Relaxed structures: BaCa4Cd

Biaxial strain was applied to BaCa4Cd in the (001) plane. Positive strain is tensile. Indices refer to the conventional cell of the ordered crystal (P4/mmm). The atoms and the rest of the lattice relaxed, so that the only stress is the imposed one.

BaCa4Cd (P4/mmm), relaxed in PBEsol (our DFT code):
{"group": "P4/mmm", "cell": {"a": 3.933, "c": 14.956}, "sites": [["Ba", "1a", 0, 0, 0], ["Ca", "2g", 0, 0, 0.3827], ["Ca", "2h", 0.5, 0.5, 0.2047], ["Cd", "1d", 0.5, 0.5, 0.5]]}

BaCa4Cd (P4/mmm), relaxed in LDA (VASP):
{"group": "P4/mmm", "cell": {"a": 3.853, "c": 14.627}, "sites": [["Ba", "1a", 0, 0, 0], ["Ca", "2g", 0, 0, 0.3828], ["Ca", "2h", 0.5, 0.5, 0.204], ["Cd", "1d", 0.5, 0.5, 0.5]]}

BaCa4Cd (P4/mmm), relaxed in r2SCAN+D3(BJ)+SOC (our DFT code):
{"group": "P4/mmm", "cell": {"a": 3.955, "c": 15.373}, "sites": [["Ba", "1a", 0, 0, 0], ["Ca", "2g", 0, 0, 0.3847], ["Ca", "2h", 0.5, 0.5, 0.2075], ["Cd", "1d", 0.5, 0.5, 0.5]]}

BaCa4Cd (P4/mmm), relaxed in MS-B86bl (VASP):
{"group": "P4/mmm", "cell": {"a": 4.068, "c": 15.602}, "sites": [["Ba", "1a", 0, 0, 0], ["Ca", "2g", 0, 0, 0.3837], ["Ca", "2h", 0.5, 0.5, 0.2057], ["Cd", "1d", 0.5, 0.5, 0.5]]}

BaCa4Cd (P4/mmm), relaxed in HSEsol (our DFT code):
{"group": "P4/mmm", "cell": {"a": 3.98, "c": 15.269}, "sites": [["Ba", "1a", 0, 0, 0], ["Ca", "2g", 0, 0, 0.3828], ["Ca", "2h", 0.5, 0.5, 0.2059], ["Cd", "1d", 0.5, 0.5, 0.5]]}

BaCa4Cd (P4/mmm), relaxed in HSE06 (our DFT code):
{"group": "P4/mmm", "cell": {"a": 4.048, "c": 15.375}, "sites": [["Ba", "1a", 0, 0, 0], ["Ca", "2g", 0, 0, 0.3821], ["Ca", "2h", 0.5, 0.5, 0.2066], ["Cd", "1d", 0.5, 0.5, 0.5]]}

BaCa4Cd (P4/mmm), relaxed in AM05 (SIESTA):
{"group": "P4/mmm", "cell": {"a": 3.882, "c": 14.86}, "sites": [["Ba", "1a", 0, 0, 0], ["Ca", "2g", 0, 0, 0.3823], ["Ca", "2h", 0.5, 0.5, 0.204], ["Cd", "1d", 0.5, 0.5, 0.5]]}

BaCa4Cd (P4/mmm), -3% biaxial strain in the (001) plane, relaxed in r2SCAN (our DFT code):
{"group": "P4/mmm", "cell": {"a": 3.869, "c": 16.243}, "sites": [["Ba", "1a", 0, 0, 0], ["Ca", "2g", 0, 0, 0.3857], ["Ca", "2h", 0.5, 0.5, 0.206], ["Cd", "1d", 0.5, 0.5, 0.5]]}

BaCa4Cd (P4/mmm), -3% biaxial strain in the (001) plane, relaxed in PBEsol (our DFT code):
{"group": "P4/mmm", "cell": {"a": 3.815, "c": 15.545}, "sites": [["Ba", "1a", 0, 0, 0], ["Ca", "2g", 0, 0, 0.3833], ["Ca", "2h", 0.5, 0.5, 0.2031], ["Cd", "1d", 0.5, 0.5, 0.5]]}

BaCa4Cd (P4/mmm), -3% biaxial strain in the (001) plane, relaxed in r2SCAN+D3(BJ)+SOC (our DFT code):
{"group": "P4/mmm", "cell": {"a": 3.836, "c": 16.097}, "sites": [["Ba", "1a", 0, 0, 0], ["Ca", "2g", 0, 0, 0.3853], ["Ca", "2h", 0.5, 0.5, 0.2059], ["Cd", "1d", 0.5, 0.5, 0.5]]}

BaCa4Cd (P4/mmm), -3% biaxial strain in the (001) plane, relaxed in HSEsol (our DFT code):
{"group": "P4/mmm", "cell": {"a": 3.854, "c": 16.223}, "sites": [["Ba", "1a", 0, 0, 0], ["Ca", "2g", 0, 0, 0.3844], ["Ca", "2h", 0.5, 0.5, 0.2039], ["Cd", "1d", 0.5, 0.5, 0.5]]}

BaCa4Cd (P4/mmm), -3% biaxial strain in the (001) plane, relaxed in HSE06 (our DFT code):
{"group": "P4/mmm", "cell": {"a": 3.925, "c": 16.303}, "sites": [["Ba", "1a", 0, 0, 0], ["Ca", "2g", 0, 0, 0.3836], ["Ca", "2h", 0.5, 0.5, 0.2046], ["Cd", "1d", 0.5, 0.5, 0.5]]}

BaCa4Cd (P4/mmm), -3% biaxial strain in the (001) plane, relaxed in AM05 (SIESTA):
{"group": "P4/mmm", "cell": {"a": 3.764, "c": 15.627}, "sites": [["Ba", "1a", 0, 0, 0], ["Ca", "2g", 0, 0, 0.3826], ["Ca", "2h", 0.5, 0.5, 0.2025], ["Cd", "1d", 0.5, 0.5, 0.5]]}

BaCa4Cd (P4/mmm), -1.5% biaxial strain in the (001) plane, relaxed in r2SCAN (our DFT code):
{"group": "P4/mmm", "cell": {"a": 3.929, "c": 15.836}, "sites": [["Ba", "1a", 0, 0, 0], ["Ca", "2g", 0, 0, 0.3857], ["Ca", "2h", 0.5, 0.5, 0.2071], ["Cd", "1d", 0.5, 0.5, 0.5]]}

BaCa4Cd (P4/mmm), -1.5% biaxial strain in the (001) plane, relaxed in PBEsol (our DFT code):
{"group": "P4/mmm", "cell": {"a": 3.874, "c": 15.221}, "sites": [["Ba", "1a", 0, 0, 0], ["Ca", "2g", 0, 0, 0.3832], ["Ca", "2h", 0.5, 0.5, 0.2041], ["Cd", "1d", 0.5, 0.5, 0.5]]}

BaCa4Cd (P4/mmm), -1.5% biaxial strain in the (001) plane, relaxed in r2SCAN+D3(BJ)+SOC (our DFT code):
{"group": "P4/mmm", "cell": {"a": 3.896, "c": 15.671}, "sites": [["Ba", "1a", 0, 0, 0], ["Ca", "2g", 0, 0, 0.3853], ["Ca", "2h", 0.5, 0.5, 0.2069], ["Cd", "1d", 0.5, 0.5, 0.5]]}

BaCa4Cd (P4/mmm), -1.5% biaxial strain in the (001) plane, relaxed in HSEsol (our DFT code):
{"group": "P4/mmm", "cell": {"a": 3.914, "c": 15.678}, "sites": [["Ba", "1a", 0, 0, 0], ["Ca", "2g", 0, 0, 0.3834], ["Ca", "2h", 0.5, 0.5, 0.2049], ["Cd", "1d", 0.5, 0.5, 0.5]]}

BaCa4Cd (P4/mmm), -1.5% biaxial strain in the (001) plane, relaxed in HSE06 (our DFT code):
{"group": "P4/mmm", "cell": {"a": 3.986, "c": 15.727}, "sites": [["Ba", "1a", 0, 0, 0], ["Ca", "2g", 0, 0, 0.3826], ["Ca", "2h", 0.5, 0.5, 0.2057], ["Cd", "1d", 0.5, 0.5, 0.5]]}

BaCa4Cd (P4/mmm), -1.5% biaxial strain in the (001) plane, relaxed in AM05 (SIESTA):
{"group": "P4/mmm", "cell": {"a": 3.823, "c": 15.187}, "sites": [["Ba", "1a", 0, 0, 0], ["Ca", "2g", 0, 0, 0.3829], ["Ca", "2h", 0.5, 0.5, 0.2035], ["Cd", "1d", 0.5, 0.5, 0.5]]}

BaCa4Cd (P4/mmm), +1.5% biaxial strain in the (001) plane, relaxed in r2SCAN (our DFT code):
{"group": "P4/mmm", "cell": {"a": 4.048, "c": 15.245}, "sites": [["Ba", "1a", 0, 0, 0], ["Ca", "2g", 0, 0, 0.3841], ["Ca", "2h", 0.5, 0.5, 0.2081], ["Cd", "1d", 0.5, 0.5, 0.5]]}

BaCa4Cd (P4/mmm), +1.5% biaxial strain in the (001) plane, relaxed in PBEsol (our DFT code):
{"group": "P4/mmm", "cell": {"a": 3.992, "c": 14.698}, "sites": [["Ba", "1a", 0, 0, 0], ["Ca", "2g", 0, 0, 0.3819], ["Ca", "2h", 0.5, 0.5, 0.2052], ["Cd", "1d", 0.5, 0.5, 0.5]]}

BaCa4Cd (P4/mmm), +1.5% biaxial strain in the (001) plane, relaxed in r2SCAN+D3(BJ)+SOC (our DFT code):
{"group": "P4/mmm", "cell": {"a": 4.014, "c": 15.093}, "sites": [["Ba", "1a", 0, 0, 0], ["Ca", "2g", 0, 0, 0.3838], ["Ca", "2h", 0.5, 0.5, 0.2079], ["Cd", "1d", 0.5, 0.5, 0.5]]}

BaCa4Cd (P4/mmm), +1.5% biaxial strain in the (001) plane, relaxed in HSEsol (our DFT code):
{"group": "P4/mmm", "cell": {"a": 4.033, "c": 14.985}, "sites": [["Ba", "1a", 0, 0, 0], ["Ca", "2g", 0, 0, 0.3822], ["Ca", "2h", 0.5, 0.5, 0.2066], ["Cd", "1d", 0.5, 0.5, 0.5]]}

BaCa4Cd (P4/mmm), +1.5% biaxial strain in the (001) plane, relaxed in HSE06 (our DFT code):
{"group": "P4/mmm", "cell": {"a": 4.107, "c": 15.075}, "sites": [["Ba", "1a", 0, 0, 0], ["Ca", "2g", 0, 0, 0.3814], ["Ca", "2h", 0.5, 0.5, 0.2073], ["Cd", "1d", 0.5, 0.5, 0.5]]}

BaCa4Cd (P4/mmm), +1.5% biaxial strain in the (001) plane, relaxed in AM05 (SIESTA):
{"group": "P4/mmm", "cell": {"a": 3.939, "c": 14.555}, "sites": [["Ba", "1a", 0, 0, 0], ["Ca", "2g", 0, 0, 0.3812], ["Ca", "2h", 0.5, 0.5, 0.2041], ["Cd", "1d", 0.5, 0.5, 0.5]]}

BaCa4Cd (P4/mmm), +3% biaxial strain in the (001) plane, relaxed in r2SCAN (our DFT code):
{"group": "P4/mmm", "cell": {"a": 4.108, "c": 14.968}, "sites": [["Ba", "1a", 0, 0, 0], ["Ca", "2g", 0, 0, 0.383], ["Ca", "2h", 0.5, 0.5, 0.2085], ["Cd", "1d", 0.5, 0.5, 0.5]]}

BaCa4Cd (P4/mmm), +3% biaxial strain in the (001) plane, relaxed in PBEsol (our DFT code):
{"group": "P4/mmm", "cell": {"a": 4.051, "c": 14.438}, "sites": [["Ba", "1a", 0, 0, 0], ["Ca", "2g", 0, 0, 0.3807], ["Ca", "2h", 0.5, 0.5, 0.2056], ["Cd", "1d", 0.5, 0.5, 0.5]]}

BaCa4Cd (P4/mmm), +3% biaxial strain in the (001) plane, relaxed in LDA (VASP):
{"group": "P4/mmm", "cell": {"a": 3.967, "c": 14.118}, "sites": [["Ba", "1a", 0, 0, 0], ["Ca", "2g", 0, 0, 0.3809], ["Ca", "2h", 0.5, 0.5, 0.2049], ["Cd", "1d", 0.5, 0.5, 0.5]]}

BaCa4Cd (P4/mmm), +3% biaxial strain in the (001) plane, relaxed in r2SCAN+D3(BJ)+SOC (our DFT code):
{"group": "P4/mmm", "cell": {"a": 4.074, "c": 14.813}, "sites": [["Ba", "1a", 0, 0, 0], ["Ca", "2g", 0, 0, 0.3827], ["Ca", "2h", 0.5, 0.5, 0.2084], ["Cd", "1d", 0.5, 0.5, 0.5]]}

BaCa4Cd (P4/mmm), +3% biaxial strain in the (001) plane, relaxed in MS-B86bl (VASP):
{"group": "P4/mmm", "cell": {"a": 4.19, "c": 15.138}, "sites": [["Ba", "1a", 0, 0, 0], ["Ca", "2g", 0, 0, 0.3825], ["Ca", "2h", 0.5, 0.5, 0.2057], ["Cd", "1d", 0.5, 0.5, 0.5]]}

BaCa4Cd (P4/mmm), +3% biaxial strain in the (001) plane, relaxed in HSEsol (our DFT code):
{"group": "P4/mmm", "cell": {"a": 4.092, "c": 14.688}, "sites": [["Ba", "1a", 0, 0, 0], ["Ca", "2g", 0, 0, 0.3811], ["Ca", "2h", 0.5, 0.5, 0.2072], ["Cd", "1d", 0.5, 0.5, 0.5]]}

BaCa4Cd (P4/mmm), +3% biaxial strain in the (001) plane, relaxed in HSE06 (our DFT code):
{"group": "P4/mmm", "cell": {"a": 4.168, "c": 14.774}, "sites": [["Ba", "1a", 0, 0, 0], ["Ca", "2g", 0, 0, 0.3802], ["Ca", "2h", 0.5, 0.5, 0.2078], ["Cd", "1d", 0.5, 0.5, 0.5]]}

BaCa4Cd (P4/mmm), +3% biaxial strain in the (001) plane, relaxed in AM05 (SIESTA):
{"group": "P4/mmm", "cell": {"a": 3.997, "c": 14.238}, "sites": [["Ba", "1a", 0, 0, 0], ["Ca", "2g", 0, 0, 0.3797], ["Ca", "2h", 0.5, 0.5, 0.2039], ["Cd", "1d", 0.5, 0.5, 0.5]]}

BaCa4Cd (P4/mmm), +3% biaxial strain in the (001) plane, other dimensions held, relaxed in r2SCAN (our DFT code):
{"group": "P4/mmm", "cell": {"a": 4.108, "c": 15.52}, "sites": [["Ba", "1a", 0, 0, 0], ["Ca", "2g", 0, 0, 0.3852], ["Ca", "2h", 0.5, 0.5, 0.2092], ["Cd", "1d", 0.5, 0.5, 0.5]]}

BaCa4Cd (P4/mmm), +3% biaxial strain in the (001) plane, other dimensions held, relaxed in PBEsol (our DFT code):
{"group": "P4/mmm", "cell": {"a": 4.051, "c": 14.957}, "sites": [["Ba", "1a", 0, 0, 0], ["Ca", "2g", 0, 0, 0.383], ["Ca", "2h", 0.5, 0.5, 0.2066], ["Cd", "1d", 0.5, 0.5, 0.5]]}

BaCa4Cd (P4/mmm), +3% biaxial strain in the (001) plane, other dimensions held, relaxed in r2SCAN+D3(BJ)+SOC (our DFT code):
{"group": "P4/mmm", "cell": {"a": 4.074, "c": 15.37}, "sites": [["Ba", "1a", 0, 0, 0], ["Ca", "2g", 0, 0, 0.3849], ["Ca", "2h", 0.5, 0.5, 0.2091], ["Cd", "1d", 0.5, 0.5, 0.5]]}

BaCa4Cd (P4/mmm), +3% biaxial strain in the (001) plane, other dimensions held, relaxed in HSEsol (our DFT code):
{"group": "P4/mmm", "cell": {"a": 4.092, "c": 15.309}, "sites": [["Ba", "1a", 0, 0, 0], ["Ca", "2g", 0, 0, 0.3836], ["Ca", "2h", 0.5, 0.5, 0.2079], ["Cd", "1d", 0.5, 0.5, 0.5]]}

BaCa4Cd (P4/mmm), +3% biaxial strain in the (001) plane, other dimensions held, relaxed in HSE06 (our DFT code):
{"group": "P4/mmm", "cell": {"a": 4.168, "c": 15.384}, "sites": [["Ba", "1a", 0, 0, 0], ["Ca", "2g", 0, 0, 0.3827], ["Ca", "2h", 0.5, 0.5, 0.2086], ["Cd", "1d", 0.5, 0.5, 0.5]]}

BaCa4Cd (P4/mmm), +3% biaxial strain in the (001) plane, other dimensions held, relaxed in AM05 (SIESTA):
{"group": "P4/mmm", "cell": {"a": 3.997, "c": 14.869}, "sites": [["Ba", "1a", 0, 0, 0], ["Ca", "2g", 0, 0, 0.3824], ["Ca", "2h", 0.5, 0.5, 0.2052], ["Cd", "1d", 0.5, 0.5, 0.5]]}
